Computed properties of ZrHf5C5N (Cm)

This crystal was modelled from ZrTi5N6 (C2/m; itself made from TiN by substitution) by replacing Ti by Hf, then replacing 83.3% of the N by C in an ordered pattern.

Method
We optimised the atoms and lattice with plane-wave PBE in VASP, keeping the symmetry. For comparison we relaxed it with the machine-learned potential PET-MAD-S 1.6.

Computing times, on virtual CPUs of a shared server
Method | k-points | One run
PBE (VASP) | 9×6×9 | 3.4 min on 6 CPUs
PET-MAD-S 1.6 | n/a | under 1 s on 1 CPU
One run is the wall time to compute the 12-atom cell from scratch, at fixed geometry with those k-points, plus any analysis of its bands, orbitals and charges, which differs between methods.

The formation energy's elemental references include diamond-cubic C. The density of states is a broadened average over interpolated bands, and can be 20% or more from the value at the Fermi level itself.

Structure
The crystal is monoclinic (Cm). Its primitive cell in extended XYZ format, in Å:
12
Lattice="0 -3.2821 0 1.8964 0 -5.3576 6.6317 1.641 5.3616" pbc="T T T"
C 4.741 -1.641 -1.339
C 6.904 0 0.454
C 5.988 -1.641 3.103
C 2.558 0 -3.113
C 1.608 -1.641 -0.435
N 3.786 0 1.343
Hf 4.087 -1.641 -3.566
Hf 3.161 0 -0.894
Hf 6.317 0 -1.781
Hf 5.385 -1.641 0.892
Hf 7.576 0 2.681
Zr 0.004 0 0

Properties
Property | Method and value
Formation energy (eV/atom) | PBE gives −1.162, PET-MAD-S 1.6 gives −1.294
Volume per atom (Å³) | PBE gives 12.50, PET-MAD-S 1.6 gives 12.46
Bulk modulus (GPa) | PET-MAD-S 1.6 gives 220
Density of states within 0.4 eV of E_F (states/eV per atom) | PBE gives 0.15

It has no band gap in PBE, and the states at the Fermi level are mainly Hf d and C p.

Stability
At 0 K, PET-MAD-S 1.6 finds no imaginary vibration in a supercell of 24 atoms. Its PBE energy of mixing from ZrHf5N6 and ZrHf5C6 in the C2/m structure is −38 meV/atom.